Relaxed structures: InAl3N4

Films of InAl3N4 with (11-20) faces were cut to different thicknesses. Each has the bulk's composition, and bare surfaces. Indices refer to the conventional cell of the ordered crystal (R3m). The in-plane lattice was held at the bulk's, and all atoms relaxed.

InAl3N4 (R3m), relaxed in HSE06:
{"group": "R3m", "cell": {"a": 3.188, "c": 31.593}, "sites": [["Al", "3a", 0, 0, 0.2459], ["Al", "3a", 0, 0, 0.5004], ["Al", "3a", 0, 0, 0.7547], ["In", "3a", 0, 0, 0.0008], ["N", "3a", 0, 0, 0.0694], ["N", "3a", 0, 0, 0.3046], ["N", "3a", 0, 0, 0.56], ["N", "3a", 0, 0, 0.8143]]}

The (11-20) surface of InAl3N4 (R3m), 4.8 Å film, relaxed in HSE06:
24
Lattice="10.6905 -0.0016 0 -0.9502 5.4402 0 0 0 16.1937" pbc="T T F"
N 9.006 4.385 6.263
In -0.427 2.799 6.427
N 7.183 0.256 6.594
N 4.403 1.609 6.597
N 1.616 2.96 6.555
Al 5.413 0.137 6.748
Al 2.63 1.495 6.741
Al 7.267 4.238 6.699
N 2.089 0.257 8.097
Al 7.675 1.334 8.097
N 9.506 1.667 8.097
Al 4.887 2.694 8.097
N 6.766 3.032 8.097
Al 2.031 4.007 8.097
N 3.907 4.343 8.097
In 9.702 5.372 8.097
Al 5.413 0.137 9.446
Al 2.63 1.495 9.453
Al 7.267 4.238 9.495
N 7.183 0.256 9.6
N 4.403 1.609 9.597
N 1.616 2.96 9.638
In -0.427 2.799 9.767
N 9.006 4.385 9.93

The (11-20) surface of InAl3N4 (R3m), 4.8 Å film, relaxed in PBEsol:
24
Lattice="10.717 0 0 -0.9517 5.4491 0 0 0 16.1937" pbc="T T F"
N 9.033 4.402 6.242
In -0.422 2.806 6.428
N 1.627 2.981 6.539
N 7.204 0.259 6.581
N 4.415 1.617 6.584
Al 5.425 0.134 6.743
Al 2.632 1.499 6.736
Al 7.287 4.239 6.697
N 2.089 0.258 8.097
Al 7.689 1.328 8.097
N 9.527 1.667 8.097
Al 4.896 2.692 8.097
N 6.781 3.028 8.097
Al 2.032 4.014 8.097
N 3.915 4.345 8.097
In 9.723 5.372 8.097
Al 5.425 0.134 9.451
Al 2.632 1.499 9.458
Al 7.287 4.239 9.497
N 7.204 0.259 9.613
N 4.415 1.617 9.61
N 1.627 2.981 9.655
In -0.422 2.806 9.765
N 9.033 4.402 9.952

The (11-20) surface of InAl3N4 (R3m), 4.8 Å film, relaxed in r2SCAN:
24
Lattice="10.7206 0.0024 0 -0.9508 5.444 0 0 0 16.1937" pbc="T T F"
N 9.028 4.394 6.255
In -0.425 2.795 6.416
N 7.201 0.258 6.595
N 4.416 1.613 6.598
N 1.627 2.969 6.554
Al 5.428 0.138 6.742
Al 2.639 1.498 6.735
Al 7.286 4.24 6.694
N 2.101 0.262 8.097
Al 7.694 1.337 8.097
N 9.528 1.671 8.097
Al 4.901 2.698 8.097
N 6.784 3.035 8.097
Al 2.04 4.015 8.097
N 3.92 4.349 8.097
In 9.735 5.376 8.097
Al 5.428 0.138 9.451
Al 2.639 1.498 9.459
Al 7.286 4.24 9.499
N 7.201 0.258 9.599
N 4.416 1.613 9.596
N 1.627 2.969 9.639
In -0.425 2.795 9.778
N 9.028 4.394 9.939

The (11-20) surface of InAl3N4 (R3m), 6.4 Å film, relaxed in HSE06:
32
Lattice="10.6905 -0.0016 0 -0.9502 5.4402 0 0 0 17.7905" pbc="T T F"
N 8.986 4.394 6.2
In -0.43 2.825 6.394
N 4.406 1.611 6.646
N 1.609 2.942 6.596
N 7.179 0.257 6.652
Al 7.273 4.25 6.75
Al 5.418 0.152 6.842
Al 2.641 1.499 6.826
Al 7.686 1.37 8.047
N 9.516 1.69 8.031
In 9.725 5.395 7.964
N 2.105 0.258 8.099
Al 4.894 2.715 8.054
N 6.765 3.053 8.094
Al 2.049 4.02 8.051
N 3.921 4.358 8.12
N 7.24 0.333 9.696
Al 2.524 1.3 9.74
N 4.396 1.638 9.671
N 1.63 2.978 9.691
Al 7.211 4.09 9.743
Al 4.419 5.435 9.736
In 10.2 2.675 9.826
N 9.041 4.41 9.76
Al 4.943 2.872 10.948
Al 7.748 1.529 11.041
Al 2.166 4.219 10.964
N 6.704 2.978 11.139
N 3.93 4.331 11.145
N 2.084 0.222 11.195
In 0.045 0.105 11.396
N 9.461 1.674 11.591

The (11-20) surface of InAl3N4 (R3m), 6.4 Å film, relaxed in PBEsol:
32
Lattice="10.717 0 0 -0.9517 5.4491 0 0 0 17.7905" pbc="T T F"
N 9.014 4.415 6.178
In -0.426 2.835 6.4
N 7.2 0.26 6.637
N 4.419 1.62 6.63
N 1.62 2.963 6.578
Al 7.295 4.252 6.748
Al 5.429 0.148 6.834
Al 2.645 1.502 6.816
Al 7.701 1.366 8.047
N 9.537 1.689 8.032
In 9.751 5.401 7.96
N 2.109 0.26 8.099
Al 4.904 2.716 8.054
N 6.781 3.052 8.096
Al 2.051 4.027 8.052
N 3.929 4.363 8.122
N 7.257 0.328 9.694
Al 2.527 1.303 9.738
N 4.405 1.638 9.669
N 1.633 2.985 9.691
Al 7.225 4.091 9.744
Al 4.428 5.44 9.736
In 10.227 2.676 9.83
N 9.062 4.414 9.759
Al 7.77 1.528 11.043
Al 4.953 2.872 10.956
Al 2.169 4.227 10.975
N 2.096 0.238 11.212
N 6.724 2.984 11.154
N 3.943 4.344 11.16
In 0.049 0.111 11.391
N 9.489 1.69 11.613

The (11-20) surface of InAl3N4 (R3m), 6.4 Å film, relaxed in r2SCAN:
32
Lattice="10.7206 0.0024 0 -0.9508 5.444 0 0 0 17.7905" pbc="T T F"
N 9.007 4.405 6.189
In -0.43 2.823 6.383
N 4.419 1.613 6.646
N 1.619 2.949 6.595
N 7.198 0.26 6.652
Al 7.292 4.253 6.744
Al 5.432 0.151 6.834
Al 2.65 1.499 6.816
Al 7.705 1.374 8.046
N 9.538 1.693 8.031
In 9.76 5.401 7.96
N 2.119 0.262 8.099
Al 4.909 2.72 8.052
N 6.783 3.057 8.093
Al 2.059 4.026 8.05
N 3.935 4.364 8.119
N 7.258 0.335 9.697
Al 2.535 1.304 9.74
N 4.41 1.642 9.672
N 1.644 2.984 9.692
Al 7.23 4.096 9.745
Al 4.434 5.442 9.738
In 10.235 2.679 9.831
N 9.062 4.415 9.759
Al 7.767 1.531 11.046
Al 4.957 2.873 10.956
Al 2.175 4.221 10.975
N 6.722 2.982 11.139
N 3.943 4.335 11.145
N 2.094 0.227 11.195
In 0.046 0.101 11.407
N 9.483 1.683 11.601

The (11-20) surface of InAl3N4 (R3m), 8.0 Å film, relaxed in HSE06:
40
Lattice="10.6905 -0.0016 0 -0.9502 5.4402 0 0 0 19.3873" pbc="T T F"
N 8.971 4.386 6.16
In -0.423 2.836 6.339
N 1.611 2.97 6.61
N 7.173 0.247 6.655
N 4.412 1.627 6.673
Al 7.266 4.239 6.744
Al 2.647 1.527 6.834
Al 5.415 0.158 6.85
In 9.724 5.396 7.918
N 9.51 1.682 7.954
N 2.107 0.278 8.115
Al 7.681 1.353 8.073
Al 4.896 2.714 8.115
N 6.768 3.049 8.119
Al 2.052 4.031 8.098
N 3.923 4.367 8.146
N 7.235 0.353 9.694
Al 2.551 1.318 9.694
N 4.432 1.678 9.694
In 10.219 2.665 9.694
N 1.663 3.019 9.694
Al 7.209 4.091 9.694
N 9.048 4.416 9.694
Al 4.408 5.426 9.694
N 3.923 4.367 11.241
N 2.107 0.278 11.272
Al 7.681 1.353 11.314
Al 4.896 2.714 11.272
N 6.768 3.049 11.269
Al 2.052 4.031 11.289
N 9.51 1.682 11.433
In 9.724 5.396 11.469
Al 5.415 0.158 12.537
Al 2.647 1.527 12.554
Al 7.266 4.239 12.643
N 7.173 0.247 12.732
N 4.412 1.627 12.714
N 1.611 2.97 12.777
In -0.423 2.836 13.049
N 8.971 4.386 13.228

The (11-20) surface of InAl3N4 (R3m), 8.0 Å film, relaxed in PBEsol:
40
Lattice="10.717 0 0 -0.9517 5.4491 0 0 0 19.3873" pbc="T T F"
N 8.998 4.409 6.136
In -0.419 2.85 6.342
N 7.195 0.251 6.64
N 1.623 2.989 6.59
N 4.425 1.635 6.656
Al 7.288 4.243 6.741
Al 5.427 0.154 6.84
Al 2.65 1.529 6.822
In 9.75 5.403 7.915
N 9.531 1.684 7.953
N 2.111 0.279 8.113
Al 7.696 1.351 8.071
Al 4.905 2.715 8.111
N 6.784 3.049 8.118
Al 2.054 4.038 8.094
N 3.931 4.371 8.144
N 7.253 0.351 9.694
Al 2.553 1.322 9.694
N 4.441 1.68 9.694
In -0.466 2.669 9.694
N 1.669 3.027 9.694
Al 7.224 4.095 9.694
N 9.068 4.42 9.694
Al 4.417 5.434 9.694
N 3.931 4.371 11.243
N 2.111 0.279 11.274
Al 7.696 1.351 11.316
Al 4.905 2.715 11.276
N 6.784 3.049 11.269
Al 2.054 4.038 11.293
N 9.531 1.684 11.434
In 9.75 5.403 11.473
Al 5.427 0.154 12.547
Al 2.65 1.529 12.565
Al 7.288 4.243 12.647
N 7.195 0.251 12.747
N 4.425 1.635 12.731
N 1.623 2.989 12.797
In -0.419 2.85 13.045
N 8.998 4.409 13.252

The (11-20) surface of InAl3N4 (R3m), 8.0 Å film, relaxed in r2SCAN:
40
Lattice="10.7206 0.0024 0 -0.9508 5.444 0 0 0 19.3873" pbc="T T F"
N 8.991 4.397 6.148
In -0.423 2.834 6.326
N 1.62 2.976 6.609
N 7.191 0.25 6.654
N 4.424 1.63 6.672
Al 7.284 4.242 6.737
Al 5.429 0.157 6.841
Al 2.656 1.527 6.822
In 9.758 5.401 7.913
N 9.531 1.685 7.953
N 2.121 0.282 8.115
Al 7.7 1.357 8.072
Al 4.91 2.719 8.112
N 6.785 3.054 8.118
Al 2.062 4.038 8.096
N 3.936 4.373 8.145
N 7.254 0.355 9.694
Al 2.562 1.324 9.694
N 4.446 1.683 9.694
In -0.463 2.668 9.694
N 1.678 3.027 9.694
Al 7.229 4.097 9.694
N 9.069 4.42 9.694
Al 4.423 5.433 9.694
N 3.936 4.373 11.243
N 2.121 0.282 11.272
Al 7.7 1.357 11.316
Al 4.91 2.719 11.275
N 6.785 3.054 11.27
Al 2.062 4.038 11.292
N 9.531 1.685 11.435
In 9.758 5.401 11.474
Al 5.429 0.157 12.546
Al 2.656 1.527 12.565
N 7.191 0.25 12.733
N 4.424 1.63 12.716
Al 7.284 4.242 12.65
N 1.62 2.976 12.778
In -0.423 2.834 13.061
N 8.991 4.397 13.239
